Relaxed structures: CdSnO3

The outermost plane of Cd on both faces of a (0001) film of CdSnO3 was replaced by Mg, Zn or Sr. The film has 30 atoms in its cell. They relaxed, at the in-plane lattice that an earlier step gave it.

A (0001) film of CdSnO3, about 15 Å thick (on the ordered crystal's own axes), relaxed in LDA (VASP):
30
Lattice="5.4383 0 0 -2.7192 4.7097 0 0 0 26.817" pbc="T T F"
Cd 0 3.14 6.986
O 3.706 0.241 7.283
O 1.075 1.379 7.283
O 3.376 3.089 7.283
Sn 0 0 8.305
Sn 2.719 1.57 8.529
O 1.65 0.142 9.585
O 4.49 1.358 9.585
O 2.017 3.21 9.585
Cd 0 3.14 10.473
Cd 0 0 11.404
O 0.919 1.808 12.264
O -1.613 3.01 12.264
O 0.694 4.602 12.264
Sn 2.719 1.57 13.2
Sn 0 3.14 13.617
O 2.025 0.108 14.553
O 4.333 1.7 14.553
O 1.8 2.902 14.553
Cd 0 0 15.413
Cd 2.719 1.57 16.344
O 0.702 1.5 17.232
O -1.771 3.352 17.232
O 1.069 4.568 17.232
Sn 0 3.14 18.288
Sn 0 0 18.512
O -0.657 1.621 19.534
O 1.644 3.33 19.534
O -0.987 4.468 19.534
Cd 2.719 1.57 19.831

A (0001) film of CdSnO3, about 15 Å thick (on the ordered crystal's own axes), with Mg for the outermost Cd, relaxed in LDA (VASP):
30
Lattice="5.4383 0 0 -2.7192 4.7097 0 0 0 25.7777" pbc="T T F"
Mg 0 3.14 6.641
O 3.63 0.099 6.833
O 0.99 1.517 6.833
O 3.538 3.094 6.833
Sn 0 0 7.777
Sn 2.719 1.57 8.003
O 1.647 0.147 9.061
O 4.487 1.353 9.061
O 2.023 3.21 9.061
Cd 0 3.14 9.959
Cd 0 0 10.878
O 0.918 1.808 11.744
O -1.613 3.011 11.744
O 0.695 4.601 11.744
Sn 2.719 1.57 12.677
Sn 0 3.14 13.1
O 2.025 0.109 14.033
O 4.332 1.699 14.033
O 1.801 2.902 14.033
Cd 0 0 14.9
Cd 2.719 1.57 15.819
O 0.696 1.5 16.716
O -1.768 3.356 16.716
O 1.072 4.563 16.716
Sn 0 3.14 17.775
Sn 0 0 18.001
O -0.819 1.616 18.945
O 1.729 3.193 18.945
O -0.91 4.611 18.945
Mg 2.719 1.57 19.137

A (0001) film of CdSnO3, about 15 Å thick (on the ordered crystal's own axes), with Zn for the outermost Cd, relaxed in LDA (VASP):
30
Lattice="5.4383 0 0 -2.7192 4.7097 0 0 0 25.7777" pbc="T T F"
Zn 0 3.14 6.756
O 3.615 0.084 6.854
O 0.984 1.537 6.854
O 3.558 3.089 6.854
Sn 0 0 7.786
Sn 2.719 1.57 8.028
O 1.639 0.157 9.078
O 4.483 1.341 9.078
O 2.036 3.212 9.078
Cd 0 3.14 9.947
Cd 0 0 10.893
O 0.92 1.811 11.743
O -1.611 3.008 11.743
O 0.691 4.601 11.743
Sn 2.719 1.57 12.68
Sn 0 3.14 13.098
O 2.028 0.109 14.034
O 4.33 1.702 14.034
O 1.799 2.899 14.034
Cd 0 0 14.885
Cd 2.719 1.57 15.831
O 0.684 1.498 16.7
O -1.764 3.369 16.7
O 1.08 4.553 16.7
Sn 0 3.14 17.75
Sn 0 0 17.992
O -0.839 1.621 18.924
O 1.735 3.173 18.924
O -0.896 4.626 18.924
Zn 2.719 1.57 19.022

A (0001) film of CdSnO3, about 15 Å thick (on the ordered crystal's own axes), with Sr for the outermost Cd, relaxed in LDA (VASP):
30
Lattice="5.4383 0 0 -2.7192 4.7097 0 0 0 25.7777" pbc="T T F"
Sr 0 3.14 5.946
O 3.755 0.308 6.716
O 1.108 1.304 6.716
O 3.294 3.098 6.716
Sn 0 0 7.797
Sn 2.719 1.57 7.988
O 1.656 0.143 9.062
O 4.486 1.362 9.062
O 2.016 3.204 9.062
Cd 0 3.14 9.952
Cd 0 0 10.887
O 0.919 1.807 11.744
O -1.613 3.01 11.744
O 0.695 4.602 11.744
Sn 2.719 1.57 12.68
Sn 0 3.14 13.098
O 2.025 0.108 14.033
O 4.333 1.699 14.033
O 1.8 2.902 14.033
Cd 0 0 14.89
Cd 2.719 1.57 15.826
O 0.704 1.506 16.716
O -1.767 3.348 16.716
O 1.063 4.566 16.716
Sn 0 3.14 17.79
Sn 0 0 17.98
O -0.575 1.611 19.062
O 1.611 3.406 19.062
O -1.036 4.402 19.062
Sr 2.719 1.57 19.832
